Relaxed structures: Mg4LaGa3

In Mg4LaGa3, every Ga atom was replaced by Al, Ge or In. Each began in the structure of Mg4LaGa3, and the atoms and the lattice relaxed within its symmetry.

Mg4LaGa3 (P4/mmm), relaxed in PBEsol (our DFT code):
{"group": "P4/mmm", "cell": {"a": 4.468, "c": 8.869}, "sites": [["Ga", "1b", 0, 0, 0.5], ["Ga", "2h", 0.5, 0.5, 0.135], ["La", "1a", 0, 0, 0], ["Mg", "4i", 0, 0.5, 0.321]]}

Mg4LaGa3 (P4/mmm), relaxed in optB86b-vdW (VASP):
{"group": "P4/mmm", "cell": {"a": 4.483, "c": 8.892}, "sites": [["Ga", "1b", 0, 0, 0.5], ["Ga", "2h", 0.5, 0.5, 0.1359], ["La", "1a", 0, 0, 0], ["Mg", "4i", 0, 0.5, 0.3214]]}

Mg4LaGa3 (P4/mmm), relaxed in r2SCAN+SOC (our DFT code):
{"group": "P4/mmm", "cell": {"a": 4.504, "c": 8.889}, "sites": [["Ga", "1b", 0, 0, 0.5], ["Ga", "2h", 0.5, 0.5, 0.1355], ["La", "1a", 0, 0, 0], ["Mg", "4i", 0, 0.5, 0.3224]]}

Mg4LaGa3 (P4/mmm), relaxed in MS1 (VASP):
{"group": "P4/mmm", "cell": {"a": 4.523, "c": 8.906}, "sites": [["Ga", "1b", 0, 0, 0.5], ["Ga", "2h", 0.5, 0.5, 0.1364], ["La", "1a", 0, 0, 0], ["Mg", "4i", 0, 0.5, 0.3218]]}

Mg4LaGa3 (P4/mmm), relaxed in HISS (our DFT code):
{"group": "P4/mmm", "cell": {"a": 4.513, "c": 8.908}, "sites": [["Ga", "1b", 0, 0, 0.5], ["Ga", "2h", 0.5, 0.5, 0.1347], ["La", "1a", 0, 0, 0], ["Mg", "4i", 0, 0.5, 0.3225]]}

Mg4LaGa3 (P4/mmm), relaxed in HSE06 (our DFT code):
{"group": "P4/mmm", "cell": {"a": 4.517, "c": 8.93}, "sites": [["Ga", "1b", 0, 0, 0.5], ["Ga", "2h", 0.5, 0.5, 0.1353], ["La", "1a", 0, 0, 0], ["Mg", "4i", 0, 0.5, 0.3219]]}

Mg4LaGa3 (P4/mmm), relaxed in vdW-DF-C09 (SIESTA):
{"group": "P4/mmm", "cell": {"a": 4.483, "c": 8.912}, "sites": [["Ga", "1b", 0, 0, 0.5], ["Ga", "2h", 0.5, 0.5, 0.1357], ["La", "1a", 0, 0, 0], ["Mg", "4i", 0, 0.5, 0.3205]]}

Mg4LaAl3 (P4/mmm), relaxed in PBEsol (our DFT code):
{"group": "P4/mmm", "cell": {"a": 4.555, "c": 9.112}, "sites": [["Al", "1b", 0, 0, 0.5], ["Al", "2h", 0.5, 0.5, 0.1354], ["La", "1a", 0, 0, 0], ["Mg", "4i", 0, 0.5, 0.32]]}

Mg4LaAl3 (P4/mmm), relaxed in r2SCAN+SOC (our DFT code):
{"group": "P4/mmm", "cell": {"a": 4.598, "c": 9.123}, "sites": [["Al", "1b", 0, 0, 0.5], ["Al", "2h", 0.5, 0.5, 0.1359], ["La", "1a", 0, 0, 0], ["Mg", "4i", 0, 0.5, 0.3213]]}

Mg4LaAl3 (P4/mmm), relaxed in MS1 (VASP):
{"group": "P4/mmm", "cell": {"a": 4.609, "c": 9.117}, "sites": [["Al", "1b", 0, 0, 0.5], ["Al", "2h", 0.5, 0.5, 0.1364], ["La", "1a", 0, 0, 0], ["Mg", "4i", 0, 0.5, 0.3209]]}

Mg4LaAl3 (P4/mmm), relaxed in HSE06 (our DFT code):
{"group": "P4/mmm", "cell": {"a": 4.593, "c": 9.136}, "sites": [["Al", "1b", 0, 0, 0.5], ["Al", "2h", 0.5, 0.5, 0.1354], ["La", "1a", 0, 0, 0], ["Mg", "4i", 0, 0.5, 0.3205]]}

Mg4LaAl3 (P4/mmm), relaxed in vdW-DF-C09 (SIESTA):
{"group": "P4/mmm", "cell": {"a": 4.576, "c": 9.157}, "sites": [["Al", "1b", 0, 0, 0.5], ["Al", "2h", 0.5, 0.5, 0.1357], ["La", "1a", 0, 0, 0], ["Mg", "4i", 0, 0.5, 0.3197]]}

Mg4LaGe3 (P4/mmm), relaxed in PBEsol (our DFT code):
{"group": "P4/mmm", "cell": {"a": 4.452, "c": 8.741}, "sites": [["Ge", "1b", 0, 0, 0.5], ["Ge", "2h", 0.5, 0.5, 0.1403], ["La", "1a", 0, 0, 0], ["Mg", "4i", 0, 0.5, 0.3184]]}

Mg4LaGe3 (P4/mmm), relaxed in r2SCAN+SOC (our DFT code):
{"group": "P4/mmm", "cell": {"a": 4.479, "c": 8.761}, "sites": [["Ge", "1b", 0, 0, 0.5], ["Ge", "2h", 0.5, 0.5, 0.1412], ["La", "1a", 0, 0, 0], ["Mg", "4i", 0, 0.5, 0.3187]]}

Mg4LaGe3 (P4/mmm), relaxed in MS1 (VASP):
{"group": "P4/mmm", "cell": {"a": 4.481, "c": 8.779}, "sites": [["Ge", "1b", 0, 0, 0.5], ["Ge", "2h", 0.5, 0.5, 0.1403], ["La", "1a", 0, 0, 0], ["Mg", "4i", 0, 0.5, 0.3184]]}

Mg4LaGe3 (P4/mmm), relaxed in HSE06 (our DFT code):
{"group": "P4/mmm", "cell": {"a": 4.483, "c": 8.764}, "sites": [["Ge", "1b", 0, 0, 0.5], ["Ge", "2h", 0.5, 0.5, 0.1405], ["La", "1a", 0, 0, 0], ["Mg", "4i", 0, 0.5, 0.3181]]}

Mg4LaGe3 (P4/mmm), relaxed in vdW-DF-C09 (SIESTA):
{"group": "P4/mmm", "cell": {"a": 4.473, "c": 8.81}, "sites": [["Ge", "1b", 0, 0, 0.5], ["Ge", "2h", 0.5, 0.5, 0.1412], ["La", "1a", 0, 0, 0], ["Mg", "4i", 0, 0.5, 0.3177]]}

Mg4LaIn3 (P4/mmm), relaxed in PBEsol (our DFT code):
{"group": "P4/mmm", "cell": {"a": 4.667, "c": 9.449}, "sites": [["In", "1b", 0, 0, 0.5], ["In", "2h", 0.5, 0.5, 0.1423], ["La", "1a", 0, 0, 0], ["Mg", "4i", 0, 0.5, 0.3211]]}

Mg4LaIn3 (P4/mmm), relaxed in optB86b-vdW (VASP):
{"group": "P4/mmm", "cell": {"a": 4.686, "c": 9.481}, "sites": [["In", "1b", 0, 0, 0.5], ["In", "2h", 0.5, 0.5, 0.1432], ["La", "1a", 0, 0, 0], ["Mg", "4i", 0, 0.5, 0.3214]]}

Mg4LaIn3 (P4/mmm), relaxed in r2SCAN+SOC (our DFT code):
{"group": "P4/mmm", "cell": {"a": 4.713, "c": 9.469}, "sites": [["In", "1b", 0, 0, 0.5], ["In", "2h", 0.5, 0.5, 0.1433], ["La", "1a", 0, 0, 0], ["Mg", "4i", 0, 0.5, 0.3226]]}

Mg4LaIn3 (P4/mmm), relaxed in MS1 (VASP):
{"group": "P4/mmm", "cell": {"a": 4.699, "c": 9.51}, "sites": [["In", "1b", 0, 0, 0.5], ["In", "2h", 0.5, 0.5, 0.1424], ["La", "1a", 0, 0, 0], ["Mg", "4i", 0, 0.5, 0.3215]]}

Mg4LaIn3 (P4/mmm), relaxed in HISS (our DFT code):
{"group": "P4/mmm", "cell": {"a": 4.718, "c": 9.486}, "sites": [["In", "1b", 0, 0, 0.5], ["In", "2h", 0.5, 0.5, 0.1421], ["La", "1a", 0, 0, 0], ["Mg", "4i", 0, 0.5, 0.3219]]}

Mg4LaIn3 (P4/mmm), relaxed in HSE06 (our DFT code):
{"group": "P4/mmm", "cell": {"a": 4.718, "c": 9.501}, "sites": [["In", "1b", 0, 0, 0.5], ["In", "2h", 0.5, 0.5, 0.1424], ["La", "1a", 0, 0, 0], ["Mg", "4i", 0, 0.5, 0.3217]]}

Mg4LaIn3 (P4/mmm), relaxed in vdW-DF-C09 (SIESTA):
{"group": "P4/mmm", "cell": {"a": 4.682, "c": 9.49}, "sites": [["In", "1b", 0, 0, 0.5], ["In", "2h", 0.5, 0.5, 0.1425], ["La", "1a", 0, 0, 0], ["Mg", "4i", 0, 0.5, 0.321]]}

Mg4LaAl3 (P4/mmm), held on the lattice of Mg4LaGa3, relaxed in r2SCAN (our DFT code):
{"group": "P4/mmm", "cell": {"a": 4.504, "c": 8.89}, "sites": [["Al", "1b", 0, 0, 0.5], ["Al", "2h", 0.5, 0.5, 0.1371], ["La", "1a", 0, 0, 0], ["Mg", "4i", 0, 0.5, 0.3218]]}

Mg4LaAl3 (P4/mmm), held on the lattice of Mg4LaGa3, relaxed in PBEsol (our DFT code):
{"group": "P4/mmm", "cell": {"a": 4.468, "c": 8.869}, "sites": [["Al", "1b", 0, 0, 0.5], ["Al", "2h", 0.5, 0.5, 0.1367], ["La", "1a", 0, 0, 0], ["Mg", "4i", 0, 0.5, 0.3207]]}

Mg4LaAl3 (P4/mmm), held on the lattice of Mg4LaGa3, relaxed in r2SCAN+SOC (our DFT code):
{"group": "P4/mmm", "cell": {"a": 4.504, "c": 8.889}, "sites": [["Al", "1b", 0, 0, 0.5], ["Al", "2h", 0.5, 0.5, 0.1371], ["La", "1a", 0, 0, 0], ["Mg", "4i", 0, 0.5, 0.3219]]}

Mg4LaAl3 (P4/mmm), held on the lattice of Mg4LaGa3, relaxed in MS1 (VASP):
{"group": "P4/mmm", "cell": {"a": 4.523, "c": 8.907}, "sites": [["Al", "1b", 0, 0, 0.5], ["Al", "2h", 0.5, 0.5, 0.1373], ["La", "1a", 0, 0, 0], ["Mg", "4i", 0, 0.5, 0.3216]]}

Mg4LaAl3 (P4/mmm), held on the lattice of Mg4LaGa3, relaxed in HSE06 (our DFT code):
{"group": "P4/mmm", "cell": {"a": 4.516, "c": 8.931}, "sites": [["Al", "1b", 0, 0, 0.5], ["Al", "2h", 0.5, 0.5, 0.1365], ["La", "1a", 0, 0, 0], ["Mg", "4i", 0, 0.5, 0.3211]]}

Mg4LaAl3 (P4/mmm), held on the lattice of Mg4LaGa3, relaxed in vdW-DF-C09 (SIESTA):
{"group": "P4/mmm", "cell": {"a": 4.483, "c": 8.912}, "sites": [["Al", "1b", 0, 0, 0.5], ["Al", "2h", 0.5, 0.5, 0.1368], ["La", "1a", 0, 0, 0], ["Mg", "4i", 0, 0.5, 0.3202]]}
